Relaxed structures: CaCdSn2

In CaCdSn2, every Ca atom was replaced by Sr, Y or Ba. Each began in the structure of CaCdSn2, and the atoms and the lattice relaxed within its symmetry.

SrCdSn2 (Amm2), held on the lattice of CaCdSn2, relaxed in PBEsol (VASP):
{"group": "Amm2", "cell": {"a": 4.33, "b": 4.558, "c": 11.058}, "sites": [["Cd", "2b", 0.5, 0, 0.8618], ["Sn", "2a", 0, 0, 0.4129], ["Sn", "2b", 0.5, 0, 0.5894], ["Sr", "2a", 0, 0, 0.1359]]}
